B6N3SbP2 (P31m)

This crystal was derived from B2NAs (P3m1; itself made from BAs by substitution) by replacing As by P, then replacing 33.3% of the P by Sb in an ordered pattern.

How was it computed?
The geometry is from PBE (420 eV cutoff) under symmetry constraints. Values from r2SCAN+SOC and the machine-learned potential PET-OMAD-S follow a separate relaxation.

Computing times, on virtual CPUs of a shared Intel Xeon (Granite Rapids) server
Method | k-points | One run
PBE | 7×8×8 | 88 s on 1 CPU
r2SCAN+SOC | 7×8×8 | 3.1 min on 4 CPUs
PET-OMAD-S | n/a | under 1 s on 1 CPU
One run is the wall time to compute the 12-atom cell from scratch, at fixed geometry with those k-points, plus any analysis of its bands, orbitals and charges, which differs between methods.

A machine-learned potential finds that this structure, once disturbed, distorts and gains at least 287 meV per atom. The density of states is a broadened average over interpolated bands, and can be 20% or more from the value at the Fermi level itself. The formation energy's elemental references include orthorhombic P.

What does the calculation predict?
Method | Formation energy (eV/atom) | Volume per atom (Å³) | Bulk modulus (GPa) | Density of states within 0.4 eV of E_F (states/eV per atom)
PBE | 0.163 | 9.82 | n/a | 0.06
r2SCAN+SOC | 0.121 | 9.74 | n/a | 0.04
PET-OMAD-S | 0.010 | 9.56 | 193 | n/a

It has no band gap in PBE. The tight-binding model GFN1-xTB disagrees on the density of states within 0.4 eV of E_F, giving 0.20 states/eV per atom.

What is known of its stability?
At 0 K, PBE finds no imaginary vibration at the zone centre. In PBE it is unstable against its elements.

Where are the atoms?
data_B6N3SbP2
_symmetry_space_group_name_H-M 'P31m'
_symmetry_Int_Tables_number 157
_cell_length_a 5.193
_cell_length_b 5.193
_cell_length_c 5.043
_cell_angle_alpha 90
_cell_angle_beta 90
_cell_angle_gamma 120
loop_
_atom_site_label
_atom_site_fract_x
_atom_site_fract_y
_atom_site_fract_z
B1 0 0.6352 0.6732
B2 0 0 0.0625
B3 0.3333 0.6667 0.0992
N1 0 0.6561 0.9893
Sb1 0 0 0.486
P1 0.3333 0.6667 0.5079